Ta6Ru7 (R-3m)

The starting structure is that of Nb6Co7 (R-3m), with Nb replaced by Ta and Co replaced by Ru.

How was it computed?
r2SCAN: meta-GGA DFT (our DFT code), gave the structure
HSE06: hybrid DFT (our DFT code), at the r2SCAN geometry
PBEsol: plane-wave DFT (our DFT code), relaxed for itself
PET-MAD-S 1.6: machine-learned potential, relaxed for itself

Computing times, on virtual CPUs of a shared AMD EPYC server
Method | k-points | One run
r2SCAN (our DFT code) | 8×8×8 | 2.2 min on 1 CPU
r2SCAN (VASP) | 8×8×8 | not given
PBEsol (our DFT code) | 8×8×8 | 86 s on 1 CPU
HSE06 (our DFT code) | 8×8×8 | 85 s on 16 CPUs
HISS (our DFT code) | 8×8×8 | 1.8 min on 16 CPUs
PET-MAD-S 1.6 | n/a | under 1 s on 1 CPU
One run is the wall time to compute the 13-atom cell from scratch, at fixed geometry with those k-points, plus any analysis of its bands, orbitals and charges, which differs between methods.

HSE06 tends to make a metal's bands too wide and its moments too large, so a GGA is often nearer to measurement. The density of states is a broadened average over interpolated bands, and can be 20% or more from the value at the Fermi level itself.

Where are the atoms?
The crystal is trigonal, R-3m (No. 166, hexagonal axes), with a = 5.124 Å, c = 27.036 Å. Its sites are Ru 3a (0, 0, 0), 18h (0.3357, 0.1679, 0.0768); Ta 6c (0, 0, 0.1659), 6c (0, 0, 0.3473), 6c (0, 0, 0.4513).

What does the calculation predict?
Property | r2SCAN | HSE06 | PBEsol | PET-MAD-S 1.6
Formation energy (eV/atom) | −0.191 | n/a | −0.166 | −0.220
Volume per atom (Å³) | 15.76 | n/a | 15.53 | 15.87
Bulk modulus (GPa) | n/a | n/a | 277 | 256
Density of states within 0.4 eV of E_F (states/eV per atom) | 1.10 | 0.91 | 1.13 | n/a
Shear modulus (GPa) | n/a | n/a | 96 | 83
Debye temperature from elasticity (K) | n/a | n/a | 341 | 320
Highest phonon at Γ (cm⁻¹) | n/a | n/a | 298 | 327

It has no band gap in r2SCAN, and the states at the Fermi level are mainly Ru d and Ta d. It has none in HSE06 or HISS either.

What is known of its stability?
At 0 K, PBEsol finds it unstable, with imaginary vibration at the zone centre (down to 63i cm⁻¹).